Relaxed structures: Al4B4N4As3P

Biaxial strain was applied to Al4B4N4As3P in the (0001) plane. Positive strain is tensile. The atoms and the rest of the lattice relaxed, so that the only stress is the imposed one.

Al4B4N4As3P (P-6m2), +1.5% biaxial strain in the (0001) plane, relaxed in PBE+D3(BJ):
{"group": "P-6m2", "cell": {"a": 6.548, "c": 6.512}, "sites": [["Al", "1c", "1/3", "2/3", 0], ["Al", "3j", 0.3336, 0.1668, 0], ["As", "3k", 0.1662, 0.3324, 0.5], ["B", "1d", "1/3", "2/3", 0.5], ["B", "3k", 0.3434, 0.1717, 0.5], ["N", "1a", 0, 0, 0], ["N", "3j", 0.0001, 0.5, 0], ["P", "1f", "2/3", "1/3", 0.5]]}

Al4B4N4As3P (P-6m2), +3% biaxial strain in the (0001) plane, relaxed in PBE+D3(BJ):
{"group": "P-6m2", "cell": {"a": 6.644, "c": 6.49}, "sites": [["Al", "1c", "1/3", "2/3", 0], ["Al", "3j", 0.3331, 0.1665, 0], ["As", "3k", 0.5004, 0.0007, 0.5], ["B", "1d", "1/3", "2/3", 0.5], ["B", "3k", 0.3232, 0.1616, 0.5], ["N", "1e", "2/3", "1/3", 0], ["N", "3j", 0.1667, 0.3334, 0], ["P", "1b", 0, 0, 0.5]]}

Al4B4N4As3P (P-6m2), +4.5% biaxial strain in the (0001) plane, relaxed in PBE+D3(BJ):
{"group": "P-6m2", "cell": {"a": 6.741, "c": 6.459}, "sites": [["Al", "1c", "1/3", "2/3", 0], ["Al", "3j", 0.3331, 0.1665, 0], ["As", "3k", 0.5002, 0.0005, 0.5], ["B", "1d", "1/3", "2/3", 0.5], ["B", "3k", 0.323, 0.1615, 0.5], ["N", "1e", "2/3", "1/3", 0], ["N", "3j", 0.1667, 0.3334, 0], ["P", "1b", 0, 0, 0.5]]}

Al4B4N4As3P (P-6m2), +4.5% biaxial strain in the (0001) plane, other dimensions held, relaxed in PBE+D3(BJ):
{"group": "P-6m2", "cell": {"a": 6.741, "c": 6.525}, "sites": [["Al", "1c", "1/3", "2/3", 0], ["Al", "3j", 0.3331, 0.1666, 0], ["As", "3k", 0.5002, 0.0005, 0.5], ["B", "1d", "1/3", "2/3", 0.5], ["B", "3k", 0.323, 0.1615, 0.5], ["N", "1e", "2/3", "1/3", 0], ["N", "3j", 0.1667, 0.3334, 0], ["P", "1b", 0, 0, 0.5]]}
